Relaxed structures: Hf3Pt

Hydrostatic pressure was applied to Hf3Pt. The atoms and the lattice relaxed at each pressure.

Hf3Pt (P63/mmc), at 2.5 GPa, relaxed in PBEsol (Quantum ESPRESSO):
{"group": "P6_3/mmc", "cell": {"a": 5.89, "c": 5.014}, "sites": [["Hf", "6h", 0.1717, 0.3434, 0.25], ["Pt", "2d", "1/3", "2/3", 0.75]]}

Hf3Pt (P63/mmc), at 5 GPa, relaxed in PBEsol (Quantum ESPRESSO):
{"group": "P6_3/mmc", "cell": {"a": 5.867, "c": 4.98}, "sites": [["Hf", "6h", 0.1717, 0.3435, 0.25], ["Pt", "2d", "1/3", "2/3", 0.75]]}

Hf3Pt (P63/mmc), at 10 GPa, relaxed in PBEsol (Quantum ESPRESSO):
{"group": "P6_3/mmc", "cell": {"a": 5.819, "c": 4.923}, "sites": [["Hf", "6h", 0.1717, 0.3434, 0.25], ["Pt", "2d", "1/3", "2/3", 0.75]]}
